Relaxed structures: HfWMo2N4

Biaxial strain was applied to HfWMo2N4 in the (001) plane. Positive strain is tensile. Indices refer to the conventional cell of the ordered crystal (C2/m). The atoms and the rest of the lattice relaxed, so that the only stress is the imposed one.

HfWMo2N4 (C2/m), unstable to distortion according to a learned potential, relaxed in PBE (VASP):
{"group": "C2/m", "cell": {"a": 12.537, "b": 2.927, "c": 5.02, "beta": 113.4}, "sites": [["Hf", "2a", 0, 0, 0], ["Mo", "4i", 0.2498, 0.5, 0.7351], ["N", "4i", 0.1245, 0, 0.4637], ["N", "4i", 0.1291, 0.5, 0.9592], ["W", "2d", 0, 0.5, 0.5]]}

HfWMo2N4 (C2/m), +1% biaxial strain in the (001) plane, relaxed in r2SCAN (VASP):
{"group": "C2/m", "cell": {"a": 12.542, "b": 2.952, "c": 4.991, "beta": 113.09}, "sites": [["Hf", "2a", 0, 0, 0], ["Mo", "4i", 0.2499, 0, 0.2297], ["N", "4i", 0.1239, 0, 0.7828], ["N", "4i", 0.1294, 0.5, 0.2962], ["W", "2d", 0, 0.5, 0.5]]}

HfWMo2N4 (C2/m), +1% biaxial strain in the (001) plane, relaxed in PBE (VASP):
{"group": "C2/m", "cell": {"a": 12.591, "b": 2.957, "c": 5.002, "beta": 112.97}, "sites": [["Hf", "2a", 0, 0, 0], ["Mo", "4i", 0.2499, 0.5, 0.7643], ["N", "4i", 0.1246, 0, 0.7837], ["N", "4i", 0.129, 0.5, 0.2974], ["W", "2d", 0, 0.5, 0.5]]}

HfWMo2N4 (C2/m), +2% biaxial strain in the (001) plane, relaxed in r2SCAN (VASP):
{"group": "C2/m", "cell": {"a": 12.56, "b": 2.982, "c": 4.975, "beta": 112.3}, "sites": [["Hf", "2a", 0, 0, 0], ["Mo", "4i", 0.2496, 0, 0.2292], ["N", "4i", 0.1241, 0, 0.7815], ["N", "4i", 0.1294, 0.5, 0.295], ["W", "2d", 0, 0.5, 0.5]]}

HfWMo2N4 (C2/m), +2% biaxial strain in the (001) plane, relaxed in PBE (VASP):
{"group": "C2/m", "cell": {"a": 12.613, "b": 2.986, "c": 4.987, "beta": 112.2}, "sites": [["Hf", "2a", 0, 0, 0], ["Mo", "4i", 0.2499, 0, 0.2355], ["N", "4i", 0.1248, 0, 0.7824], ["N", "4i", 0.1291, 0.5, 0.2963], ["W", "2d", 0, 0.5, 0.5]]}

HfWMo2N4 (C2/m), +3% biaxial strain in the (001) plane, relaxed in r2SCAN (VASP):
{"group": "C2/m", "cell": {"a": 12.576, "b": 3.011, "c": 4.962, "beta": 111.52}, "sites": [["Hf", "2a", 0, 0, 0], ["Mo", "4i", 0.2493, 0, 0.2285], ["N", "4i", 0.1245, 0, 0.7804], ["N", "4i", 0.1295, 0.5, 0.294], ["W", "2d", 0, 0.5, 0.5]]}

HfWMo2N4 (C2/m), +3% biaxial strain in the (001) plane, relaxed in PBE (VASP):
{"group": "C2/m", "cell": {"a": 12.631, "b": 3.015, "c": 4.974, "beta": 111.42}, "sites": [["Hf", "2a", 0, 0, 0], ["Mo", "4i", 0.2497, 0, 0.2353], ["N", "4i", 0.125, 0, 0.7813], ["N", "4i", 0.1292, 0.5, 0.2954], ["W", "2d", 0, 0.5, 0.5]]}

HfWMo2N4 (C2/m), +3% biaxial strain in the (001) plane, other dimensions held, relaxed in r2SCAN (VASP):
{"group": "C2/m", "cell": {"a": 12.7, "b": 3.011, "c": 5.032, "beta": 112.41}, "sites": [["Hf", "2a", 0, 0, 0], ["Mo", "4i", 0.2496, 0, 0.2271], ["N", "4i", 0.1241, 0, 0.7823], ["N", "4i", 0.1292, 0.5, 0.2945], ["W", "2d", 0, 0.5, 0.5]]}

HfWMo2N4 (C2/m), +3% biaxial strain in the (001) plane, other dimensions held, relaxed in PBE (VASP):
{"group": "C2/m", "cell": {"a": 12.745, "b": 3.015, "c": 5.045, "beta": 112.28}, "sites": [["Hf", "2a", 0, 0, 0], ["Mo", "4i", 0.2499, 0, 0.2329], ["N", "4i", 0.1247, 0, 0.7832], ["N", "4i", 0.129, 0.5, 0.2964], ["W", "2d", 0, 0.5, 0.5]]}
